Crystal record: DyMn2CoSi2 (Cmmm)

The starting structure is that of ErCo3Si2 (Imma), with Er replaced by Dy, and the Co on one of its sites replaced by Mn.

VASP relaxed the atoms and the lattice in PBE, with PBE PAW potentials (Si, Mn_pv, Co, Dy_3), a 520 eV cutoff, Gaussian smearing of 0.1 eV and 6×6×6 k-points along the computed cell's own vectors. The spins are collinear and spin–orbit coupling is left out, so no moment has an orbital part. An atom's moment is the part within a sphere round it, so the atoms' moments needn't add up to the cell's. In a test, such moments on V to Ni lay typically 0.2 to 0.4 μB from measured ordered moments. In a test, a search of spin orders like the one below ended with antiparallel spins for three in four known antiferromagnets, and with parallel ones for seven in eight ferromagnets.

Computing times, on virtual CPUs of a shared Intel Xeon server
Method | k-points | Work | Runs | Total CPU time
PBE (VASP) | 6×6×6 | 1 cell of 12 atoms, relaxed | 7 | 4.1 h
A total includes any relaxation, mostly from another method's geometry, and further runs for band edges, spin states, other properties or references, whose cells and meshes can differ.

The 4f electrons of Dy are frozen in the core, as in Dy³⁺, so no computed moment includes theirs. By Hund's rules the free ion has 10 μB, from spin and orbit together, and a crystal's field can lower that. The PBE formation energy is against the pure elements, each relaxed by the same method, and has no fitted corrections. In a test on known compounds, such values lay typically 0.05 eV per atom from measured enthalpies, and over 0.18 in one case of ten. It doesn't show whether the crystal is stable against other compounds.

The crystal is orthorhombic, Cmmm (No. 65), with a = 5.344 Å, b = 8.889 Å, c = 3.675 Å. These and the sites are of the conventional cell, and the computed one has 12 atoms.

Element | Site | Position | Spin moment in PBE, without the 4f electrons of Dy (μB)
Si | 4i | 0, 0.1591, 0 | −0.07
Mn | 4f | 1/4, 1/4, 1/2 | 2.19
Co | 2d | 0, 0, 1/2 | 0.47
Dy | 2b | 0, 1/2, 0 | −0.27

Property | Method and value
Net spin moment of the 12-atom cell, without the 4f electrons of Dy | PBE gives 8.77 μB
Formation energy | PBE gives −0.531 eV/atom
Volume | PBE gives 14.55 Å³ per atom

In PBE the state given has parallel spins, and no gap or one of under 0.1 eV. Its spins started with sizes of 4 μB on Mn and 2.5 μB on Co. The crystal was first relaxed from a start with parallel spins, and two other patterns of signs were then tried at that geometry. The first state is the one given. The nearest other had antiparallel spins that cancel, and lay 43 meV per atom of Co or Mn above it. An order that wasn't tried may lie lower. The relaxation kept the symmetry of the atoms and their starting spins. Any distortions of under 0.02 Å were then averaged out. The crystal started in the space group Imma and ended in Cmmm.